Relaxed structures: Ga3Al2P4Sb

In Ga3Al2P4Sb, every Sb atom was replaced by As or Bi. Each began in the structure of Ga3Al2P4Sb, and the atoms and the lattice relaxed within its symmetry.

Ga3Al2P4Sb (R3m), relaxed in optPBE-vdW (VASP):
{"group": "R3m", "cell": {"a": 4.001, "c": 49.135}, "sites": [["Al", "3a", 0, 0, 0.0001], ["Al", "3a", 0, 0, 0.3975], ["Ga", "3a", 0, 0, 0.2051], ["Ga", "3a", 0, 0, 0.6026], ["Ga", "3a", 0, 0, 0.7944], ["P", "3a", 0, 0, 0.3487], ["P", "3a", 0, 0, 0.5538], ["P", "3a", 0, 0, 0.7459], ["P", "3a", 0, 0, 0.9515], ["Sb", "3a", 0, 0, 0.1505]]}

Ga3Al2P4As (R3m), relaxed in r2SCAN (VASP):
{"group": "R3m", "cell": {"a": 3.891, "c": 47.638}, "sites": [["Al", "3a", 0, 0, 0.3994], ["Al", "3a", 0, 0, 0.9999], ["As", "3a", 0, 0, 0.1502], ["Ga", "3a", 0, 0, 0.2016], ["Ga", "3a", 0, 0, 0.6006], ["Ga", "3a", 0, 0, 0.7985], ["P", "3a", 0, 0, 0.3496], ["P", "3a", 0, 0, 0.551], ["P", "3a", 0, 0, 0.7489], ["P", "3a", 0, 0, 0.9503]]}

Ga3Al2P4As (R3m), relaxed in PBEsol (VASP):
{"group": "R3m", "cell": {"a": 3.886, "c": 47.576}, "sites": [["Al", "3a", 0, 0, 0.3994], ["Al", "3a", 0, 0, 0.9999], ["As", "3a", 0, 0, 0.1503], ["Ga", "3a", 0, 0, 0.2017], ["Ga", "3a", 0, 0, 0.6006], ["Ga", "3a", 0, 0, 0.7985], ["P", "3a", 0, 0, 0.3495], ["P", "3a", 0, 0, 0.551], ["P", "3a", 0, 0, 0.749], ["P", "3a", 0, 0, 0.9501]]}

Ga3Al2P4As (R3m), relaxed in optPBE-vdW (VASP):
{"group": "R3m", "cell": {"a": 3.937, "c": 48.225}, "sites": [["Al", "3a", 0, 0, 0.0001], ["Al", "3a", 0, 0, 0.3992], ["As", "3a", 0, 0, 0.1501], ["Ga", "3a", 0, 0, 0.2017], ["Ga", "3a", 0, 0, 0.6009], ["Ga", "3a", 0, 0, 0.7982], ["P", "3a", 0, 0, 0.3495], ["P", "3a", 0, 0, 0.5512], ["P", "3a", 0, 0, 0.7485], ["P", "3a", 0, 0, 0.9506]]}

Ga3Al2P4Bi (R3m), relaxed in PBEsol (VASP):
{"group": "R3m", "cell": {"a": 3.953, "c": 49.111}, "sites": [["Al", "3a", 0, 0, 0.0002], ["Al", "3a", 0, 0, 0.6038], ["Bi", "3a", 0, 0, 0.8485], ["Ga", "3a", 0, 0, 0.2079], ["Ga", "3a", 0, 0, 0.3965], ["Ga", "3a", 0, 0, 0.7925], ["P", "3a", 0, 0, 0.0485], ["P", "3a", 0, 0, 0.2554], ["P", "3a", 0, 0, 0.4449], ["P", "3a", 0, 0, 0.652]]}

Ga3Al2P4Bi (R3m), relaxed in optPBE-vdW (VASP):
{"group": "R3m", "cell": {"a": 4.012, "c": 49.995}, "sites": [["Al", "3a", 0, 0, 0.0001], ["Al", "3a", 0, 0, 0.604], ["Bi", "3a", 0, 0, 0.8488], ["Ga", "3a", 0, 0, 0.2081], ["Ga", "3a", 0, 0, 0.3963], ["Ga", "3a", 0, 0, 0.7926], ["P", "3a", 0, 0, 0.0479], ["P", "3a", 0, 0, 0.2558], ["P", "3a", 0, 0, 0.4446], ["P", "3a", 0, 0, 0.6518]]}

Ga3Al2P4As (R3m), held on the lattice of Ga3Al2P4Sb, relaxed in r2SCAN (VASP):
{"group": "R3m", "cell": {"a": 3.955, "c": 48.514}, "sites": [["Al", "3a", 0, 0, 0.3993], ["Al", "3a", 0, 0, 0.9999], ["As", "3a", 0, 0, 0.1501], ["Ga", "3a", 0, 0, 0.2016], ["Ga", "3a", 0, 0, 0.6006], ["Ga", "3a", 0, 0, 0.7985], ["P", "3a", 0, 0, 0.3496], ["P", "3a", 0, 0, 0.5511], ["P", "3a", 0, 0, 0.7489], ["P", "3a", 0, 0, 0.9504]]}

Ga3Al2P4As (R3m), held on the lattice of Ga3Al2P4Sb, relaxed in PBEsol (VASP):
{"group": "R3m", "cell": {"a": 3.947, "c": 48.423}, "sites": [["Al", "3a", 0, 0, 0.3994], ["Al", "3a", 0, 0, 0.9999], ["As", "3a", 0, 0, 0.1502], ["Ga", "3a", 0, 0, 0.2016], ["Ga", "3a", 0, 0, 0.6006], ["Ga", "3a", 0, 0, 0.7985], ["P", "3a", 0, 0, 0.3496], ["P", "3a", 0, 0, 0.5511], ["P", "3a", 0, 0, 0.749], ["P", "3a", 0, 0, 0.9502]]}

Ga3Al2P4As (R3m), held on the lattice of Ga3Al2P4Sb, relaxed in optPBE-vdW (VASP):
{"group": "R3m", "cell": {"a": 4.002, "c": 49.13}, "sites": [["Al", "3a", 0, 0, 0.6009], ["Al", "3a", 0, 0, 0.9999], ["As", "3a", 0, 0, 0.85], ["Ga", "3a", 0, 0, 0.2019], ["Ga", "3a", 0, 0, 0.3991], ["Ga", "3a", 0, 0, 0.7983], ["P", "3a", 0, 0, 0.0492], ["P", "3a", 0, 0, 0.2516], ["P", "3a", 0, 0, 0.4487], ["P", "3a", 0, 0, 0.6504]]}
